Relaxed structures: CdZnS2

A uniaxial stress strained CdZnS2 along [001]. Positive strain is tensile. Indices refer to the conventional cell of the ordered crystal (P-4m2). The atoms and the rest of the lattice relaxed, so that the only stress is the imposed one.

CdZnS2 (P-4m2), relaxed in MS1 (VASP):
{"group": "P-4m2", "cell": {"a": 3.954, "c": 5.779}, "sites": [["Cd", "1a", 0, 0, 0], ["S", "2g", 0, 0.5, 0.2752], ["Zn", "1c", 0.5, 0.5, 0.5]]}

CdZnS2 (P-4m2), -0.8% uniaxial strain along [001], relaxed in r2SCAN (VASP):
{"group": "P-4m2", "cell": {"a": 3.97, "c": 5.664}, "sites": [["Cd", "1a", 0, 0, 0], ["S", "2g", 0, 0.5, 0.2766], ["Zn", "1c", 0.5, 0.5, 0.5]]}

CdZnS2 (P-4m2), -0.8% uniaxial strain along [001], relaxed in PBEsol (Quantum ESPRESSO):
{"group": "P-4m2", "cell": {"a": 3.942, "c": 5.612}, "sites": [["Cd", "1a", 0, 0, 0], ["S", "2g", 0, 0.5, 0.276], ["Zn", "1c", 0.5, 0.5, 0.5]]}

CdZnS2 (P-4m2), -0.8% uniaxial strain along [001], relaxed in MS1 (VASP):
{"group": "P-4m2", "cell": {"a": 3.969, "c": 5.734}, "sites": [["Cd", "1a", 0, 0, 0], ["S", "2g", 0, 0.5, 0.2754], ["Zn", "1c", 0.5, 0.5, 0.5]]}

CdZnS2 (P-4m2), +0.8% uniaxial strain along [001], relaxed in r2SCAN (VASP):
{"group": "P-4m2", "cell": {"a": 3.943, "c": 5.756}, "sites": [["Cd", "1a", 0, 0, 0], ["S", "2g", 0, 0.5, 0.2763], ["Zn", "1c", 0.5, 0.5, 0.5]]}

CdZnS2 (P-4m2), +0.8% uniaxial strain along [001], relaxed in PBEsol (Quantum ESPRESSO):
{"group": "P-4m2", "cell": {"a": 3.916, "c": 5.702}, "sites": [["Cd", "1a", 0, 0, 0], ["S", "2g", 0, 0.5, 0.2757], ["Zn", "1c", 0.5, 0.5, 0.5]]}

CdZnS2 (P-4m2), +0.8% uniaxial strain along [001], relaxed in MS1 (VASP):
{"group": "P-4m2", "cell": {"a": 3.942, "c": 5.826}, "sites": [["Cd", "1a", 0, 0, 0], ["S", "2g", 0, 0.5, 0.2751], ["Zn", "1c", 0.5, 0.5, 0.5]]}

CdZnS2 (P-4m2), +1.6% uniaxial strain along [001], relaxed in r2SCAN (VASP):
{"group": "P-4m2", "cell": {"a": 3.93, "c": 5.801}, "sites": [["Cd", "1a", 0, 0, 0], ["S", "2g", 0, 0.5, 0.2761], ["Zn", "1c", 0.5, 0.5, 0.5]]}

CdZnS2 (P-4m2), +1.6% uniaxial strain along [001], relaxed in PBEsol (Quantum ESPRESSO):
{"group": "P-4m2", "cell": {"a": 3.903, "c": 5.747}, "sites": [["Cd", "1a", 0, 0, 0], ["S", "2g", 0, 0.5, 0.2755], ["Zn", "1c", 0.5, 0.5, 0.5]]}

CdZnS2 (P-4m2), +1.6% uniaxial strain along [001], relaxed in MS1 (VASP):
{"group": "P-4m2", "cell": {"a": 3.929, "c": 5.872}, "sites": [["Cd", "1a", 0, 0, 0], ["S", "2g", 0, 0.5, 0.2751], ["Zn", "1c", 0.5, 0.5, 0.5]]}

CdZnS2 (P-4m2), +1.6% uniaxial strain along [001], other dimensions held, relaxed in r2SCAN (VASP):
{"group": "P-4m2", "cell": {"a": 3.956, "c": 5.801}, "sites": [["Cd", "1a", 0, 0, 0], ["S", "2g", 0, 0.5, 0.276], ["Zn", "1c", 0.5, 0.5, 0.5]]}

CdZnS2 (P-4m2), +1.6% uniaxial strain along [001], other dimensions held, relaxed in PBEsol (Quantum ESPRESSO):
{"group": "P-4m2", "cell": {"a": 3.929, "c": 5.747}, "sites": [["Cd", "1a", 0, 0, 0], ["S", "2g", 0, 0.5, 0.2754], ["Zn", "1c", 0.5, 0.5, 0.5]]}

CdZnS2 (P-4m2), +1.6% uniaxial strain along [001], other dimensions held, relaxed in MS1 (VASP):
{"group": "P-4m2", "cell": {"a": 3.955, "c": 5.872}, "sites": [["Cd", "1a", 0, 0, 0], ["S", "2g", 0, 0.5, 0.275], ["Zn", "1c", 0.5, 0.5, 0.5]]}
